Ni4Au (C2/m)

Ni4Au was modelled from Pt4Ag (R-3m) by replacing Ag by Au, then replacing Pt by Ni.

How was it computed?
We optimised the atoms and lattice with plane-wave r2SCAN, keeping the symmetry. For comparison we relaxed it with the hybrid HSE06 and PBEsol.

Computing times, on virtual CPUs of a shared AMD EPYC server
Method | k-points | One run
r2SCAN | 16×16×3 | 2.2 min on 1 CPU
PBEsol | 16×16×3 | 72 s on 1 CPU
HSE06 | 13×13×3 | 61 s on 8 CPUs
PBEsol+DMFT (w2dynamics) | 14×14×14 | not given
One run is the wall time to compute the 5-atom cell from scratch, at fixed geometry with those k-points, plus any analysis of its bands, orbitals and charges, which differs between methods. DMFT's k-points and times are for primitive cells, which can have fewer atoms, and one run covers its bands and all the iterations of its loop.

To within 0.02 Å, the relaxed crystal has the higher symmetry R-3m. In a test of crystals so near a higher symmetry, about one in twenty had stopped over 1 meV per atom short of its minimum. r2SCAN tends to overstate a metal's moments. HSE06 tends to make a metal's bands too wide and its moments too large, so a GGA is often nearer to measurement. The density of states is a broadened average over interpolated bands, and can be 20% or more from the value at the Fermi level itself. Bulk Ni4Au was computed with parallel spins. At its relaxed geometry under PBEsol, one antiparallel start ends within 15 meV per magnetic atom, so the true order is left open.

Where are the atoms?
data_Ni4Au
_symmetry_space_group_name_H-M 'C2/m'
_symmetry_Int_Tables_number 12
_cell_length_a 4.538
_cell_length_b 2.621
_cell_length_c 10.422
_cell_angle_alpha 90
_cell_angle_beta 98.37
_cell_angle_gamma 90
loop_
_atom_site_label
_atom_site_fract_x
_atom_site_fract_y
_atom_site_fract_z
Au1 0 0 0
Ni1 0.1979 0 0.5936
Ni2 0.4072 0 0.2216

What is known of its stability?
At 0 K, r2SCAN finds no imaginary vibration at the zone centre, though HSE06 finds it unstable, with imaginary vibration at the zone centre (down to 154i cm⁻¹). In r2SCAN it is unstable against its elements.

What does the calculation predict?
Property | r2SCAN | HSE06 | PBEsol
Formation energy (eV/atom) | 0.183 | 0.001 | 0.174
Spin moment per atom (μB) | 0.59 | 0.73 | 0.49
Volume per atom (Å³) | 12.27 | 12.99 | 12.03
Bulk modulus (GPa) | n/a | n/a | 206
Density of states at E_F (states/eV per atom) | 1.14 | 0.32 | 1.54

It has no band gap in r2SCAN, and the states at the Fermi level are mainly Ni d. It has none in HSE06 either. The force field EAM disagrees on the bulk modulus, giving 139 GPa. Dynamical mean-field theory (PBEsol+DMFT in w2dynamics; U = 8.5 eV and J = 0.93 eV on Ni d) describes the paramagnet at 600 K. Such results depend on U and J. The paramagnet is a Fermi liquid. It has a mass enhancement of 2.8 and no large unscreened d moment.